Relaxed structures: HfZrSi2O8

One point defect at a time was put into HfZrSi2O8: Si vacancy (site 1 of 2); Hf-on-Si antisite (site 1 of 2). The perfect cell has 24 atoms. Its lattice was held, and the atoms relaxed.

A neutral Hf-on-Si antisite (site 1 of 2) in HfZrSi2O8 (I-4), 24-atom cell, relaxed in PBE (GPAW):
24
Lattice="-2.3854 -2.3854 5.2881 2.3854 2.3854 5.2881 -4.7709 4.7709 0" pbc="T T T"
Hf 0 0 0.005
O -1.105 1.488 1.753
O -3.665 3.282 1.753
Si 0.027 2.337 2.65
Si -4.798 2.434 2.65
O -3.967 1.257 3.447
O -0.804 3.514 3.447
O 0.886 1.225 3.562
O -5.657 3.546 3.562
O -1.592 1.159 4.443
O -3.178 3.612 4.443
Zr 0 0 5.329
Si -2.385 2.385 5.266
O -3.613 1.588 6.106
O -1.158 3.183 6.106
O 0.918 1.536 6.245
O -5.689 3.235 6.245
O -1.203 0.788 7.111
O -3.567 3.983 7.111
Hf -4.689 2.358 7.923
Hf -0.082 2.412 7.923
O -0.868 1.477 9.644
O -3.903 3.294 9.644
Zr -2.385 2.385 10.548
